Crystal record: LiLuCl4 (I41/a)

LiLuCl4 was derived from LiLuF4 (C2/c) by replacing F by Cl.

Structure relaxed by r2SCAN in the program VASP. Also run on that structure: the hybrid HSE06 (VASP). Relaxed separately: PBEsol (VASP).

Computing times, on virtual CPUs of a shared Intel Xeon server
Method | k-points | One run
r2SCAN (VASP) | 5×5×5 | not given
PBEsol (VASP) | 5×5×5 | not given
mBEEF (VASP) | 5×5×5 | not given
SCAN (GPAW) | 5×5×5 | 18 min on 8 CPUs
DD-r2SCANH (VASP) | 3×3×3 | not given
HSE06 (VASP) | 3×3×3 | not given
HSE06+BSE (VASP) | 5×5×5 | not given
One run is the wall time to compute the 12-atom cell from scratch, at fixed geometry with those k-points, plus any analysis of its bands, orbitals and charges, which differs between methods. One run of DD-r2SCANH (VASP) leaves out the run for its permittivity. Semilocal runs correct the energies, forces and stresses of HSE06 (VASP) for a coarse k-mesh, and a single run's time leaves them out. The time of a method with +BSE in its name includes its semilocal bands and screening, but not the run whose gap it borrows.

Optical values are for the mean permittivity over polarisations, from direct transitions, broadened by 0.1 eV or more, and lack excitons, local fields and phonons. They have a k-mesh of their own (8×8×8), which can leave them a few per cent off. For HSE06 they come from the transitions of r2SCAN, all moved by the difference between the direct gaps, which can jump by a few tenths of an eV where that gap changes its k-point or its bands. The onset of absorption is not the band gap. In tests on known crystals, it was typically 23% too low in PBEsol and 8% too low in r2SCAN, but 9% too high with the hybrid HSE06. In tests on transparent crystals, the index at 589 nm was typically 11% too high in PBEsol and 6% too high in r2SCAN, and 3 or 4% off with the hybrid HSE06. The HSE06 k-mesh is coarse, which can put its gap about 0.05 eV off.

The crystal is tetragonal (I41/a). Its primitive cell in POSCAR format:
LiLuCl4
1.0
4.4914 -6.4735 -0.019
4.4914 6.4735 -0.019
-4.4725 0 4.5104
Li Cl Lu
2 8 2
Direct
0.875 0.125 0.25
0.125 0.875 0.75
0.9717 0.3777 0.1386
0.0283 0.6223 0.8614
0.6223 0.0283 0.3614
0.3777 0.9717 0.6386
0.7608 0.6668 0.2891
0.2392 0.3332 0.7109
0.3332 0.2392 0.2109
0.6668 0.7608 0.7891
0.375 0.625 0.25
0.625 0.375 0.75

At 0 K, the machine-learned potential PET-MAD-S 1.6 finds no imaginary vibration in a supercell of 24 atoms.

Band gap (eV): r2SCAN gives 5.30, HSE06 gives 6.24, PBEsol gives 4.66
Formation energy (eV/atom): r2SCAN gives −2.347, PBEsol gives −2.099
Volume per atom (Å³): r2SCAN gives 21.77, PBEsol gives 21.24
Onset of strong absorption (10 per μm), in eV: r2SCAN gives 5.66, HSE06 gives 6.61, PBEsol gives 5.07
Reflectance at 589 nm (%): r2SCAN gives 10.0, HSE06 gives 8.9, PBEsol gives 11.9
Refractive index at 589 nm: r2SCAN gives 1.92, HSE06 gives 1.85, PBEsol gives 2.05

In r2SCAN the gap is nearly direct; the valence edge is mainly Cl p; the conduction edge is mainly Lu d.